Ba2VGaO5 (Ima2)

The starting structure is that of Sr2MnGaO5 (Ima2), with Mn replaced by V, and Sr replaced by Ba.

Method
VASP relaxed the atoms and the lattice in PBE+U, with PBE PAW potentials (O, V_pv, Ga_d, Ba_sv_GW), a 520 eV cutoff, Gaussian smearing of 0.05 eV, U = 3.25 eV on V d and 4×4×4 k-points along the computed cell's own vectors. r2SCAN was run once at that geometry, with no U, from the same starting spins. The spins are collinear and spin–orbit coupling is left out, so no moment has an orbital part. An atom's moment is the part within a sphere round it, so the atoms' moments needn't add up to the cell's. In a test, such moments on V to Ni lay typically 0.2 to 0.4 μB from measured ordered moments. In a test, a search of spin orders like the one below ended with antiparallel spins for three in four known antiferromagnets, and with parallel ones for seven in eight ferromagnets.

Computing times, on virtual CPUs of a shared Intel Xeon server
Method | k-points | Work | Runs | Total CPU time
PBE+U (VASP) | 4×4×4 | 1 cell of 18 atoms, relaxed | 11 | 5.8 h
r2SCAN (VASP) | 4×4×4 | 1 cell of 18 atoms, fixed geometry | 1 | 1.7 h
A total includes any relaxation, mostly from another method's geometry, and further runs for band edges, spin states, other properties or references, whose cells and meshes can differ.

The PBE+U formation energy is against the pure elements, each relaxed by the same method but with no U on V. It includes the fitted corrections of Wang et al. (2021) that the Materials Project uses: −0.687 eV for each O and −1.700 eV for each V. In a test on known compounds, such values lay typically 0.05 eV per atom from measured enthalpies, and over 0.18 in one case of ten. It doesn't show whether the crystal is stable against other compounds.

Structure
The crystal is orthorhombic (Ima2). Its 18-atom cell in extended XYZ format, in Å:
18
Lattice="0 0 5.8033 0 5.9341 0 -7.9362 2.967 2.9017" pbc="T T T"
O -5.675 3.318 2.942
O -2.262 5.584 5.844
O -2.262 3.318 2.942
O -5.675 5.584 5.844
O -0.11 1.495 1.404
O -7.827 7.406 4.306
O -7.827 7.429 7.208
O -0.11 1.472 4.306
O -3.968 7.101 4.021
O -3.968 1.8 6.923
V 0 0 5.775
V 0 2.967 2.873
Ga -3.968 2.6 2.812
Ga -3.968 6.301 5.713
Ba -6.086 3.003 5.753
Ba -1.85 5.898 2.851
Ba -1.85 3.003 5.753
Ba -6.086 5.898 2.851

Spin moments in μB, in the same order of atoms:
PBE+U: 0.00 0.00 0.00 0.00 0.00 0.00 0.00 0.00 0.00 0.00 1.88 −1.88 0.00 0.00 0.00 0.00 0.00 0.00
r2SCAN: 0.01 0.01 −0.01 −0.01 0.00 0.00 0.00 0.00 0.00 0.00 1.82 −1.82 0.00 0.00 0.00 0.00 0.00 0.00

Results
Property | Method and value
Net spin moment of the 18-atom cell | PBE+U gives 0.00 μB, r2SCAN gives 0.00 μB
Formation energy | PBE+U gives −2.744 eV/atom
Volume | PBE+U gives 15.18 Å³ per atom

In PBE+U the state given has antiparallel spins that cancel, and a gap at the computed k-points. Its spins started with sizes of 3 μB on V. The crystal was first relaxed from a start with parallel spins, and one other pattern of signs was then tried at that geometry. That lay 10 meV per atom of V below the first state, so it was relaxed in its turn and is the one given. The first had parallel spins, with a net moment of 4.00 μB for this cell. An order that wasn't tried may lie lower. The relaxation kept the symmetry of the atoms and their starting spins. Any distortions of under 0.02 Å were then averaged out.